Relaxed structures: Fe

Films of Fe with (001) faces were cut to different thicknesses. Each has the bulk's composition, and bare surfaces. The in-plane lattice was held at the bulk's, and all atoms relaxed.

The (001) surface of Fe (Fm-3m), 3.4 Å film, spin-polarized, relaxed in PBEsol (VASP):
2
Lattice="2.4061 0 0 0 2.4061 0 0 0 14.7038" pbc="T T F"
Fe 1.203 1.203 6.416
Fe 0 0 8.287

The (001) surface of Fe (Fm-3m), 8.5 Å film, spin-polarized, relaxed in PBEsol (VASP) (doubtful):
5
Lattice="2.4061 0 0 0 2.4061 0 0 0 19.8151" pbc="T T F"
Fe 1.203 1.203 6.236
Fe 0 0 8.133
Fe 1.203 1.203 9.908
Fe 0 0 11.682
Fe 1.203 1.203 13.579

The (001) surface of Fe (Fm-3m), 13.6 Å film, spin-polarized, relaxed in PBEsol (VASP) (doubtful):
8
Lattice="2.4061 0 0 0 2.4061 0 0 0 24.9265" pbc="T T F"
Fe 1.203 1.203 6.143
Fe 0 0 8.037
Fe 1.203 1.203 9.82
Fe 0 0 11.555
Fe 1.203 1.203 13.372
Fe 0 0 15.106
Fe 1.203 1.203 16.89
Fe 0 0 18.784
